Computed properties of Co4NiSi10 (C2/m)

The starting structure is that of CoSi2 (Fm-3m), with 1/5 of the Co replaced by Ni in one ordered arrangement.

Method
The geometry is from PBE (420 eV cutoff) under symmetry constraints. Values from the machine-learned potential MACE-MPA-0 and r2SCAN follow a separate relaxation.

Computing times, on virtual CPUs of a shared Intel Xeon (Granite Rapids) server
Method | k-points | One run
PBE | 8×8×8 | 2.2 min on 8 CPUs
r2SCAN | 8×8×8 | 4.1 min on 2 CPUs
MACE-MPA-0 | n/a | under 1 s on 1 CPU
One run is the wall time to compute the 15-atom cell from scratch, at fixed geometry with those k-points, plus any analysis of its bands, orbitals and charges, which differs between methods.

The density of states is a broadened average over interpolated bands, and can be 20% or more from the value at the Fermi level itself. The properties listed below are for a state with no moment on Co or Ni.

Structure
The crystal is monoclinic (C2/m). Its primitive cell in extended XYZ format, in Å:
15
Lattice="0 -3.7968 0 -6.292 1.8984 0.0081 -1.7056 -1.8985 -8.0906" pbc="T T T"
Si -0.581 -3.797 -1.237
Si -1.716 -3.797 -3.645
Si -2.874 -3.797 -6.041
Si -2.314 -1.898 -0.408
Si -3.417 -1.898 -2.841
Si -4.58 -1.898 -5.241
Si -5.683 -1.898 -7.675
Si -5.124 0 -2.042
Si -6.281 0 -4.437
Si -7.417 0 -6.846
Co -2.279 -1.898 -4.867
Co -2.855 0 -1.61
Co -5.142 -3.797 -6.472
Co -5.718 -1.898 -3.216
Ni 0 -1.898 0

Properties
Property | Method and value
Formation energy (eV/atom) | PBE gives −0.465, MACE-MPA-0 gives −0.477, r2SCAN gives −0.426
Volume per atom (Å³) | PBE gives 12.89, MACE-MPA-0 gives 13.03, r2SCAN gives 12.56
Bulk modulus (GPa) | MACE-MPA-0 gives 191
Density of states within 0.4 eV of E_F (states/eV per atom) | PBE gives 0.29, r2SCAN gives 0.26

It has no band gap in PBE, and the states at the Fermi level are mainly Si p and Co d.

Stability
At 0 K, MACE-MPA-0 finds no imaginary vibration in a supercell of 60 atoms.